Relaxed structures: Pb

The outermost plane of Pb on both faces of a (0001) film of Pb was replaced by Ge, Sn or Sb. The film has 5 atoms in its cell. They relaxed, at the in-plane lattice that an earlier step gave it.

A (0001) film of Pb, about 15 Å thick, relaxed in PBEsol (VASP):
5
Lattice="3.4408 0 0 -1.7204 2.9798 0 0 0 24.6637" pbc="T T F"
Pb 1.72 0.993 6.575
Pb 0 1.987 9.364
Pb 1.72 0.993 12.332
Pb 0 1.987 15.299
Pb 1.72 0.993 18.089

A (0001) film of Pb, about 15 Å thick, with Ge for the outermost Pb, relaxed in PBEsol (VASP):
5
Lattice="3.4408 0 0 -1.7204 2.9798 0 0 0 24.491" pbc="T T F"
Ge 1.72 0.993 6.978
Pb 0 1.987 9.278
Pb 1.72 0.993 12.245
Pb 0 1.987 15.213
Ge 1.72 0.993 17.513

A (0001) film of Pb, about 15 Å thick, with Sn for the outermost Pb, relaxed in PBEsol (VASP):
5
Lattice="3.4408 0 0 -1.7204 2.9798 0 0 0 24.491" pbc="T T F"
Sn 1.72 0.993 6.644
Pb 0 1.987 9.3
Pb 1.72 0.993 12.245
Pb 0 1.987 15.191
Sn 1.72 0.993 17.847

A (0001) film of Pb, about 15 Å thick, with Sb for the outermost Pb, relaxed in PBEsol (VASP):
5
Lattice="3.4408 0 0 -1.7204 2.9798 0 0 0 24.491" pbc="T T F"
Sb 1.72 0.993 6.657
Pb 0 1.987 9.258
Pb 1.72 0.993 12.245
Pb 0 1.987 15.233
Sb 1.72 0.993 17.834
